Relaxed structures: Mg2ZnO3

A uniaxial stress strained Mg2ZnO3 along [0001]. Positive strain is tensile. Indices refer to the conventional cell of the ordered crystal (P-3m1). On the cubic axes of the simpler crystal in which Mg and Zn aren't told apart, [0001] is of the type <111>. The atoms and the rest of the lattice relaxed, so that the only stress is the imposed one.

Mg2ZnO3 (P-3m1), -2% uniaxial strain along [0001], relaxed in PBEsol (VASP):
{"group": "P-3m1", "cell": {"a": 3.01, "c": 7.162}, "sites": [["Mg", "2d", "1/3", "2/3", 0.3337], ["O", "1b", 0, 0, 0.5], ["O", "2d", "1/3", "2/3", 0.8283], ["Zn", "1a", 0, 0, 0]]}

Mg2ZnO3 (P-3m1), -3% uniaxial strain along [0001], relaxed in PBEsol (VASP):
{"group": "P-3m1", "cell": {"a": 3.017, "c": 7.089}, "sites": [["Mg", "2d", "1/3", "2/3", 0.3336], ["O", "1b", 0, 0, 0.5], ["O", "2d", "1/3", "2/3", 0.8284], ["Zn", "1a", 0, 0, 0]]}

Mg2ZnO3 (P-3m1), -3% uniaxial strain along [0001], other dimensions held, relaxed in PBEsol (VASP):
{"group": "P-3m1", "cell": {"a": 2.997, "c": 7.089}, "sites": [["Mg", "2d", "1/3", "2/3", 0.3338], ["O", "1b", 0, 0, 0.5], ["O", "2d", "1/3", "2/3", 0.8281], ["Zn", "1a", 0, 0, 0]]}
